Relaxed structures: Ru2Co3Ni5

The amount of Pt in Ru2Co3Ni5 was varied, by putting it in place of one Ni atom (site 4 of 5) in cells of 30 and 10 atoms. In each cell the atoms and the lattice relaxed.

Ru2Co3Ni5 (P3m1), spin-polarized, relaxed in r2SCAN:
{"group": "P3m1", "cell": {"a": 2.546, "c": 20.247}, "sites": [["Co", "1b", "1/3", "2/3", 0.0502], ["Co", "1b", "1/3", "2/3", 0.8548], ["Co", "1c", "2/3", "1/3", 0.3436], ["Ni", "1b", "1/3", "2/3", 0.2459], ["Ni", "1c", "2/3", "1/3", 0.1471], ["Ni", "1c", "2/3", "1/3", 0.5499], ["Ni", "1c", "2/3", "1/3", 0.7566], ["Ni", "1c", "2/3", "1/3", 0.9527], ["Ru", "1b", "1/3", "2/3", 0.4461], ["Ru", "1b", "1/3", "2/3", 0.6531]]}

Pt substituting for Ni (site 4 of 5) in Ru2Co3Ni5 (P3m1), 6.67% Pt, spin-polarized, relaxed in PBEsol:
{"group": "P31m", "cell": {"a": 4.41, "c": 20.177}, "sites": [["Co", "1a", 0, 0, 0.3425], ["Co", "2b", "1/3", "2/3", 0.3424], ["Co", "3c", 0, 0.6579, 0.8591], ["Co", "3c", 0, 0.6675, 0.0521], ["Ni", "1a", 0, 0, 0.1481], ["Ni", "1a", 0, 0, 0.5471], ["Ni", "1a", 0, 0, 0.9549], ["Ni", "2b", "1/3", "2/3", 0.1479], ["Ni", "2b", "1/3", "2/3", 0.5468], ["Ni", "2b", "1/3", "2/3", 0.7565], ["Ni", "2b", "1/3", "2/3", 0.9558], ["Ni", "3c", 0, 0.6666, 0.2463], ["Pt", "1a", 0, 0, 0.7587], ["Ru", "3c", 0, 0.663, 0.6498], ["Ru", "3c", 0, 0.6667, 0.4426]]}

Pt substituting for Ni (site 4 of 5) in Ru2Co3Ni5 (P3m1), 6.67% Pt, spin-polarized, relaxed in r2SCAN:
{"group": "P31m", "cell": {"a": 4.429, "c": 20.368}, "sites": [["Co", "1a", 0, 0, 0.6575], ["Co", "2b", "1/3", "2/3", 0.6573], ["Co", "3c", 0, 0.3321, 0.9481], ["Co", "3c", 0, 0.3429, 0.1413], ["Ni", "1a", 0, 0, 0.0454], ["Ni", "1a", 0, 0, 0.4527], ["Ni", "1a", 0, 0, 0.852], ["Ni", "2b", "1/3", "2/3", 0.0442], ["Ni", "2b", "1/3", "2/3", 0.2437], ["Ni", "2b", "1/3", "2/3", 0.4527], ["Ni", "2b", "1/3", "2/3", 0.8522], ["Ni", "3c", 0, 0.3335, 0.7542], ["Pt", "1a", 0, 0, 0.2417], ["Ru", "3c", 0, 0.3331, 0.5558], ["Ru", "3c", 0, 0.3367, 0.3507]]}

Pt substituting for Ni (site 4 of 5) in Ru2Co3Ni5 (P3m1), 20% Pt, spin-polarized, relaxed in PBEsol:
10
Lattice="2.5827 0 0 -1.2914 2.2367 0 0 0 20.2872" pbc="T T T"
Co 0 1.491 1.118
Ni 1.291 0.746 3.034
Ni 0 1.491 4.997
Co 1.291 0.746 6.92
Ru 0 1.491 8.917
Ni 1.291 0.746 11
Ru 0 1.491 13.046
Pt 1.291 0.746 15.373
Co 0 1.491 17.556
Ni 1.291 0.746 19.476

Pt substituting for Ni (site 4 of 5) in Ru2Co3Ni5 (P3m1), 20% Pt, spin-polarized, relaxed in r2SCAN (doubtful):
10
Lattice="2.592 0 0 -1.296 2.2447 0 0 0 20.5126" pbc="T T T"
Co 0 1.496 1.126
Ni 1.296 0.748 3.063
Ni 0 1.496 5.039
Co 1.296 0.748 6.996
Ru 0 1.496 9.045
Ni 1.296 0.748 11.13
Ru 0 1.496 13.18
Pt 1.296 0.748 15.544
Co 0 1.496 17.746
Ni 1.296 0.748 19.694
